Li3V8ZnO16 (P-4m2)

The starting structure is Materials Project mp-1222531.

VASP relaxed the atoms and the lattice in PBE+U, with PBE PAW potentials (Li_sv, O, V_pv, Zn), a 520 eV cutoff, Gaussian smearing of 0.05 eV, U = 3.25 eV on V d and 4×4×3 k-points along the computed cell's own vectors. r2SCAN was run once at that geometry, with no U, from the same starting spins. The spins are collinear and spin–orbit coupling is left out, so no moment has an orbital part. An atom's moment is the part within a sphere round it, so the atoms' moments needn't add up to the cell's. In a test, such moments on V to Ni lay typically 0.2 to 0.4 μB from measured ordered moments. In a test, a search of spin orders like the one below ended with antiparallel spins for three in four known antiferromagnets, and with parallel ones for seven in eight ferromagnets.

Computing times, on virtual CPUs of a shared Intel Xeon server
Method | k-points | Work | Runs | Total CPU time
PBE+U (VASP) | 4×4×3 | 1 cell of 28 atoms, relaxed | 17 | 26 h
r2SCAN (VASP) | 4×4×3 | 1 cell of 28 atoms, fixed geometry | 1 | 5.5 h
A total includes any relaxation, mostly from another method's geometry, and further runs for band edges, spin states, other properties or references, whose cells and meshes can differ.

A machine-learned potential finds that the relaxed structure, once disturbed, distorts and gains about 6 meV per atom or more. In a metal, r2SCAN tends to overstate moments. The PBE+U formation energy is against the pure elements, each relaxed by the same method but with no U on V. It includes the fitted corrections of Wang et al. (2021) that the Materials Project uses: −0.687 eV for each O and −1.700 eV for each V. In a test on known compounds, such values lay typically 0.05 eV per atom from measured enthalpies, and over 0.18 in one case of ten. It doesn't show whether the crystal is stable against other compounds.

Property | Method and value
Net spin moment of the 28-atom cell | PBE+U gives 0.00 μB, r2SCAN gives 0.00 μB
Formation energy | PBE+U gives −2.450 eV/atom
Volume | PBE+U gives 10.76 Å³ per atom

In PBE+U the state given has antiparallel spins that cancel, and no gap or one of under 0.1 eV. Its spins started with sizes of 3 μB on V. The crystal was first relaxed from a start with parallel spins, and two other patterns of signs were then tried at that geometry. The lower lay 15 meV per atom of V below the first state, so it was relaxed in its turn and is the one given. The first had parallel spins, with a net moment of 13.00 μB for this cell. An order that wasn't tried may lie lower. The relaxation kept the symmetry of the atoms and their starting spins. Any distortions of under 0.02 Å were then averaged out.

The crystal is tetragonal (P-4m2). Its 28-atom cell in POSCAR format:
Li3V8ZnO16
1.0
5.9059 0 0
0 5.9059 0
0 0 8.6404
Li O V Zn
3 16 8 1
Direct
0 0 0
0.5 0 0.7527
0 0.5 0.2473
0.7313 0 0.1423
0.2254 0.5 0.6325
0.2687 0 0.1423
0.7746 0.5 0.6325
0.5 0.7746 0.3675
0 0.2687 0.8577
0.5 0.2254 0.3675
0 0.7313 0.8577
0.2734 0.5 0.1148
0.7657 0 0.6086
0.7266 0.5 0.1148
0.2343 0 0.6086
0.5 0.7266 0.8852
0 0.2343 0.3914
0.5 0.2734 0.8852
0 0.7657 0.3914
0.2402 0 0.3717
0.7477 0.5 0.8751
0.7598 0 0.3717
0.2523 0.5 0.8751
0.5 0.2523 0.1249
0 0.7598 0.6283
0.5 0.7477 0.1249
0 0.2402 0.6283
0.5 0.5 0.5

Spin moments in μB, in the same order of atoms:
PBE+U: 0.00 0.00 0.00 0.02 0.01 0.02 0.01 −0.01 −0.02 −0.01 −0.02 0.04 0.02 0.04 0.02 −0.04 −0.02 −0.04 −0.02 1.44 1.65 1.44 1.65 −1.65 −1.44 −1.65 −1.44 0.00
r2SCAN: 0.00 0.00 0.00 0.03 0.01 0.03 0.01 −0.01 −0.03 −0.01 −0.03 0.04 0.01 0.04 0.01 −0.04 −0.01 −0.04 −0.01 1.40 1.50 1.40 1.50 −1.50 −1.40 −1.50 −1.40 0.00